Crystal record: IrSi2 (Cmce)

This crystal was derived from NiSi2 (Cmce) by replacing Ni by Ir.

r2SCAN: meta-GGA DFT (our DFT code), gave the structure
HSE06: hybrid DFT (our DFT code), relaxed for itself

Computing times, on virtual CPUs of a shared AMD EPYC server
Method | k-points | One run
r2SCAN (our DFT code) | 7×7×6 | 82 s on 1 CPU
TM (VASP) | 7×7×6 | not given
r2SCAN+SOC (our DFT code) | 7×7×6 | 96 s on 2 CPUs
HSE06 (our DFT code) | 7×7×6 | 44 s on 8 CPUs
One run is the wall time to compute the 12-atom cell from scratch, at fixed geometry with those k-points, plus any analysis of its bands, orbitals and charges, which differs between methods.

The resistivity is only the part that phonons cause in a perfect, ordered crystal, by the Boltzmann equation with harmonic phonons and no thermal expansion. In tests, half of 74 compounds measured 1.1 to 2 times r2SCAN's value, or 1.2 to 2.1 times PBEsol's, in part from their defects. A quarter measured more, carbides often several times as much, and a few about a third less than was computed. Spin-orbit coupling is left out, and can matter with Ir: in tests with Ta, W, Re, Ir and Pt, leaving it out put the resistivity 4 to 36% low. The mean over directions is the inverse of the mean conductivity, and is near a polycrystal's value. HSE06 tends to make a metal's bands too wide and its moments too large, so a GGA is often nearer to measurement.

Formation energy (eV/atom): r2SCAN gives −0.514, HSE06 gives −0.611
Volume per atom (Å³): r2SCAN gives 14.69, HSE06 gives 14.54
Resistivity from phonons at 300 K (mean over directions), in μΩ cm: r2SCAN gives 16.0

It has no band gap in r2SCAN, and the states at the Fermi level are mainly Si p and Ir d. It has none in HSE06 either. Local-orbital vdW-DF2 in the program SIESTA disagrees on the formation energy, giving −0.230 eV/atom.

At 0 K, r2SCAN finds no imaginary vibration in a supercell of 96 atoms.

The crystal is orthorhombic (Cmce). Its primitive cell in POSCAR format:
IrSi2
1.0
5.5686 -2.8152 0
5.5686 2.8152 0
0 0 5.6239
Si Ir
8 4
Direct
0.0013 0.4987 0.25
0.9987 0.5013 0.75
0.4987 0.0013 0.75
0.5013 0.9987 0.25
0.8523 0.1477 0.3524
0.1477 0.8523 0.6476
0.6477 0.3523 0.8524
0.3523 0.6477 0.1476
0.1217 0.1217 0
0.8783 0.8783 0
0.3783 0.3783 0.5
0.6217 0.6217 0.5